Relaxed structures: Mo

The amount of Fe in Mo was varied, by putting it in place of one Mo atom in cells of 32, 16 and 8 atoms. In each cell the atoms and the lattice relaxed.

Fe substituting for Mo in Mo (Im-3m), 3.12% Fe, spin-polarized, relaxed in PBE (VASP):
{"group": "Fm-3m", "cell": {"a": 12.62}, "sites": [["Fe", "4a", 0, 0, 0], ["Mo", "4b", 0, 0, 0.5], ["Mo", "8c", 0.25, 0.25, 0.25], ["Mo", "24d", 0, 0.25, 0.25], ["Mo", "24e", 0, 0, 0.2478], ["Mo", "32f", 0.1249, 0.1249, 0.1249], ["Mo", "32f", 0.1249, 0.1249, 0.3751]]}

Fe substituting for Mo in Mo (Im-3m), 6.25% Fe, spin-polarized, relaxed in PBE (VASP):
{"group": "Pm-3m", "cell": {"a": 6.294}, "sites": [["Fe", "1a", 0, 0, 0], ["Mo", "1b", 0.5, 0.5, 0.5], ["Mo", "3c", 0, 0.5, 0.5], ["Mo", "3d", 0, 0, 0.5], ["Mo", "8g", 0.2494, 0.2494, 0.2494]]}

Fe substituting for Mo in Mo (Im-3m), 12.5% Fe, spin-polarized, relaxed in PBE (VASP):
{"group": "Im-3m", "cell": {"a": 6.26}, "sites": [["Fe", "2a", 0, 0, 0], ["Mo", "6b", 0, 0, 0.5], ["Mo", "8c", 0.25, 0.25, 0.25]]}
